Relaxed structures: Bi2O2S

A uniaxial stress strained Bi2O2S along [001]. Positive strain is tensile. The atoms and the rest of the lattice relaxed, so that the only stress is the imposed one.

Bi2O2S (Pnnm), relaxed in BEEF-vdW (VASP):
{"group": "Pnnm", "cell": {"a": 4.008, "b": 12.154, "c": 3.908}, "sites": [["Bi", "4g", 0.134, 0.3552, 0], ["O", "4g", 0.0961, 0.2477, 0.5], ["S", "2a", 0, 0, 0]]}

Bi2O2S (Pnnm), relaxed in optB88-vdW (VASP) (doubtful: this method may have relaxed the cell to another structure than the given one):
{"group": "Pnnm", "cell": {"a": 3.876, "b": 12.084, "c": 3.866}, "sites": [["Bi", "4g", 0.0447, 0.3569, 0], ["O", "4g", 0.0334, 0.2497, 0.5], ["S", "2a", 0, 0, 0]]}

Bi2O2S (Pnnm), relaxed in r2SCAN+D3(BJ)+SOC (our DFT code):
{"group": "Pnnm", "cell": {"a": 3.908, "b": 11.874, "c": 3.836}, "sites": [["Bi", "4g", 0.1093, 0.3568, 0], ["O", "4g", 0.0728, 0.2485, 0.5], ["S", "2a", 0, 0, 0]]}

Bi2O2S (Pnnm), -0.5% uniaxial strain along [001], relaxed in HSE06 (our DFT code):
{"group": "Pnnm", "cell": {"a": 3.92, "b": 11.936, "c": 3.816}, "sites": [["Bi", "4g", 0.1148, 0.3555, 0], ["O", "4g", 0.077, 0.2482, 0.5], ["S", "2a", 0, 0, 0]]}

Bi2O2S (Pnnm), -0.5% uniaxial strain along [001], relaxed in PBEsol (our DFT code) (doubtful: this method may have relaxed the cell to another structure than the given one):
{"group": "Pnnm", "cell": {"a": 3.829, "b": 11.919, "c": 3.8}, "sites": [["Bi", "4g", 0.0192, 0.3578, 0], ["O", "4g", 0.014, 0.2495, 0.5], ["S", "2a", 0, 0, 0]]}

Bi2O2S (Pnnm), -0.5% uniaxial strain along [001], relaxed in r2SCAN (our DFT code):
{"group": "Pnnm", "cell": {"a": 3.928, "b": 11.976, "c": 3.83}, "sites": [["Bi", "4g", 0.1104, 0.3557, 0], ["O", "4g", 0.0761, 0.2482, 0.5], ["S", "2a", 0, 0, 0]]}

Bi2O2S (Pnnm), +0.5% uniaxial strain along [001], relaxed in HSE06 (our DFT code):
{"group": "Pnnm", "cell": {"a": 3.909, "b": 11.911, "c": 3.854}, "sites": [["Bi", "4g", 0.1188, 0.3553, 0], ["O", "4g", 0.0804, 0.2488, 0.5], ["S", "2a", 0, 0, 0]]}

Bi2O2S (Pnnm), +0.5% uniaxial strain along [001], relaxed in PBEsol (our DFT code) (doubtful: this method may have relaxed the cell to another structure than the given one):
{"group": "Pnnm", "cell": {"a": 3.815, "b": 11.893, "c": 3.838}, "sites": [["Bi", "4g", 0.0264, 0.3576, 0], ["O", "4g", 0.0193, 0.2503, 0.5], ["S", "2a", 0, 0, 0]]}

Bi2O2S (Pnnm), +0.5% uniaxial strain along [001], relaxed in r2SCAN (our DFT code):
{"group": "Pnnm", "cell": {"a": 3.915, "b": 11.95, "c": 3.869}, "sites": [["Bi", "4g", 0.1135, 0.3555, 0], ["O", "4g", 0.0788, 0.2489, 0.5], ["S", "2a", 0, 0, 0]]}

Bi2O2S (Pnnm), +1% uniaxial strain along [001], relaxed in HSE06 (our DFT code):
{"group": "Pnnm", "cell": {"a": 3.904, "b": 11.899, "c": 3.873}, "sites": [["Bi", "4g", 0.1209, 0.3552, 0], ["O", "4g", 0.082, 0.2492, 0.5], ["S", "2a", 0, 0, 0]]}

Bi2O2S (Pnnm), +1% uniaxial strain along [001], relaxed in PBEsol (our DFT code) (doubtful: this method may have relaxed the cell to another structure than the given one):
{"group": "Pnnm", "cell": {"a": 3.807, "b": 11.884, "c": 3.857}, "sites": [["Bi", "4g", 0.0267, 0.3575, 0], ["O", "4g", 0.0195, 0.2508, 0.5], ["S", "2a", 0, 0, 0]]}

Bi2O2S (Pnnm), +1% uniaxial strain along [001], relaxed in r2SCAN (our DFT code):
{"group": "Pnnm", "cell": {"a": 3.91, "b": 11.938, "c": 3.888}, "sites": [["Bi", "4g", 0.1152, 0.3554, 0], ["O", "4g", 0.0802, 0.2492, 0.5], ["S", "2a", 0, 0, 0]]}

Bi2O2S (Pnnm), +1% uniaxial strain along [001], relaxed in BEEF-vdW (VASP):
{"group": "Pnnm", "cell": {"a": 3.996, "b": 12.128, "c": 3.948}, "sites": [["Bi", "4g", 0.1373, 0.355, 0], ["O", "4g", 0.0989, 0.2484, 0.5], ["S", "2a", 0, 0, 0]]}

Bi2O2S (Pnnm), +1% uniaxial strain along [001], relaxed in optB88-vdW (VASP) (doubtful: this method may have relaxed the cell to another structure than the given one):
{"group": "Pnnm", "cell": {"a": 3.867, "b": 12.056, "c": 3.905}, "sites": [["Bi", "4g", 0.0559, 0.3567, 0], ["O", "4g", 0.042, 0.2505, 0.5], ["S", "2a", 0, 0, 0]]}

Bi2O2S (Pnnm), +1% uniaxial strain along [001], relaxed in r2SCAN+D3(BJ)+SOC (our DFT code):
{"group": "Pnnm", "cell": {"a": 3.896, "b": 11.848, "c": 3.875}, "sites": [["Bi", "4g", 0.1127, 0.3567, 0], ["O", "4g", 0.0755, 0.2493, 0.5], ["S", "2a", 0, 0, 0]]}

Bi2O2S (Pnnm), +1% uniaxial strain along [001], other dimensions held, relaxed in HSE06 (our DFT code):
{"group": "Pnnm", "cell": {"a": 3.913, "b": 11.928, "c": 3.873}, "sites": [["Bi", "4g", 0.1253, 0.355, 0], ["O", "4g", 0.0851, 0.249, 0.5], ["S", "2a", 0, 0, 0]]}

Bi2O2S (Pnnm), +1% uniaxial strain along [001], other dimensions held, relaxed in PBEsol (our DFT code) (doubtful: this method may have relaxed the cell to another structure than the given one):
{"group": "Pnnm", "cell": {"a": 3.823, "b": 11.907, "c": 3.857}, "sites": [["Bi", "4g", 0.0363, 0.3572, 0], ["O", "4g", 0.0264, 0.2506, 0.5], ["S", "2a", 0, 0, 0]]}

Bi2O2S (Pnnm), +1% uniaxial strain along [001], other dimensions held, relaxed in r2SCAN (our DFT code):
{"group": "Pnnm", "cell": {"a": 3.92, "b": 11.964, "c": 3.888}, "sites": [["Bi", "4g", 0.12, 0.3552, 0], ["O", "4g", 0.0834, 0.249, 0.5], ["S", "2a", 0, 0, 0]]}
